Trigonal Tl3WO3F3 from first principles

The starting structure is a calculated one from the Open Quantum Materials Database.

We optimised the atoms and lattice with plane-wave HSE06 in VASP, keeping the symmetry. We then ran the hybrid DD-r2SCANH (VASP) on the result. For comparison we relaxed it with r2SCAN (VASP) and the machine-learned potential SevenNet-0.

Computing times, on virtual CPUs of a shared Intel Xeon server
Method | k-points | One run
HSE06 (VASP) | 3×3×3 | not given
r2SCAN (VASP) | 5×5×5 | not given
TASK (GPAW) | 5×5×5 | 9.5 min on 2 CPUs
DD-r2SCANH (VASP) | 3×3×3 | not given
SevenNet-0 | n/a | under 1 s on 1 CPU
One run is the wall time to compute the 10-atom cell from scratch, at fixed geometry with those k-points, plus any analysis of its bands, orbitals and charges, which differs between methods. One run of DD-r2SCANH (VASP) leaves out the run for its permittivity. Semilocal runs correct the energies, forces and stresses of HSE06 (VASP) for a coarse k-mesh, and a single run's time leaves them out.

The DD-r2SCANH k-mesh misses a band edge, which was reached by a step of 0.16 eV along the r2SCAN bands. Spin-orbit coupling is left out of the properties listed below, though the crystal holds Tl and W. DD-r2SCANH is a dielectric-dependent global hybrid on r2SCAN, whose share of exact exchange is 1/ε∞. By the cell's electronic permittivity in PBEsol, 1/ε∞ is 25.4%. The HSE06 k-mesh is coarse, which can put its gap about 0.05 eV off.

{"space_group": "R3 (No. 146, hexagonal axes)", "abc_angstrom": [6.444, 6.444, 16.27], "angles": [90, 90, 120], "sites": [["O", "9b", 0.2768, 0.0723, 0.2071], ["F", "9b", 0.0795, 0.6072, 0.0114], ["W", "3a", 0, 0, 0.2547], ["Tl", "3a", 0, 0, 0.9888], ["Tl", "3a", 0, 0, 0.7639], ["Tl", "3a", 0, 0, 0.4973]]}

Tl has 3 F at 2.73 to 2.89 and 3 O at 2.85 to 2.90 Å; W has 3 F at 2.08 and 3 O at 1.78 Å.

Property | HSE06 | r2SCAN | SevenNet-0 | DD-r2SCANH
Band gap (eV) | 4.61 | 3.59 | n/a | 5.68
Formation energy (eV/atom) | −1.938 | −2.087 | n/a | n/a
Volume per atom (Å³) | 19.50 | 18.43 | 20.00 | n/a
Harmonic-mean electron mass (m_e) | 0.719 | 0.741 | n/a | n/a
Harmonic-mean hole mass (m_e) | 1.04 | 2.76 | n/a | n/a

In HSE06 the gap is indirect.

At 0 K, SevenNet-0 finds almost no stiffness against one strain.